Relaxed structures: Ni3Cu3Sn2

In Ni3Cu3Sn2 at 20 GPa, every Cu atom was replaced by Ag or Au. Each began in the structure of Ni3Cu3Sn2, and the atoms and the lattice relaxed at 20 GPa within its symmetry.

Ni3Ag3Sn2 (R3m), at 20 GPa, relaxed in PBEsol:
{"group": "R3m", "cell": {"a": 4.252, "c": 20.989}, "sites": [["Ag", "3a", 0, 0, 0.372], ["Ag", "3a", 0, 0, 0.7505], ["Ag", "3a", 0, 0, 0.8771], ["Ni", "3a", 0, 0, 0.1292], ["Ni", "3a", 0, 0, 0.2497], ["Ni", "3a", 0, 0, 0.6222], ["Sn", "3a", 0, 0, 0.5012], ["Sn", "3a", 0, 0, 0.9982]]}

Ni3Au3Sn2 (R3m), at 20 GPa, relaxed in PBEsol:
{"group": "R3m", "cell": {"a": 4.28, "c": 21.288}, "sites": [["Au", "3a", 0, 0, 0.3686], ["Au", "3a", 0, 0, 0.7525], ["Au", "3a", 0, 0, 0.8799], ["Ni", "3a", 0, 0, 0.1295], ["Ni", "3a", 0, 0, 0.2479], ["Ni", "3a", 0, 0, 0.6216], ["Sn", "3a", 0, 0, 0.5006], ["Sn", "3a", 0, 0, 0.9994]]}
